CaYAl8 (Cmmm)

This crystal was modelled from SrEuAl8 (Cmmm; itself made from EuAl4 by substitution) by replacing Sr by Ca, then replacing Eu by Y.

We optimised the atoms and lattice with plane-wave PBE in VASP, keeping the symmetry. For comparison we relaxed it with the machine-learned potential PET-OMat-S.

Computing times, on virtual CPUs of a shared server
Method | k-points | One run
PBE (VASP) | 6×6×5 | 89 s on 2 CPUs
r2SCAN (VASP) | 6×6×5 | 7.1 min on 2 CPUs
PET-OMat-S | n/a | under 1 s on 1 CPU
One run is the wall time to compute the 10-atom cell from scratch, at fixed geometry with those k-points, plus any analysis of its bands, orbitals and charges, which differs between methods.

The density of states is a broadened average over interpolated bands, and can be 20% or more from the value at the Fermi level itself.

Property | Method and value
Formation energy (eV/atom) | PBE gives −0.208, PET-OMat-S gives −0.218
Volume per atom (Å³) | PBE gives 20.55, PET-OMat-S gives 20.67
Bulk modulus (GPa) | PET-OMat-S gives 62
Density of states at E_F (states/eV per atom) | PBE gives 0.54

It has no band gap in PBE, and the states at the Fermi level are mainly Y d, Al p and Al s.

At 0 K, PET-OMat-S finds a vibration that is very soft or unstable.

The crystal is orthorhombic (Cmmm). Its primitive cell in extended XYZ format, in Å:
10
Lattice="3.5492 5.4 0 -6.4603 -0.1457 0 0 0 5.9789" pbc="T T T"
Al -3.23 -0.073 4.481
Al -3.23 -0.073 1.498
Al -2.556 2.018 0
Al -0.355 3.237 0
Al 1.775 2.7 1.498
Al 1.775 2.7 4.481
Al 2.44 4.786 2.989
Al -5.351 0.469 2.989
Ca 0 0 0
Y -1.456 2.627 2.989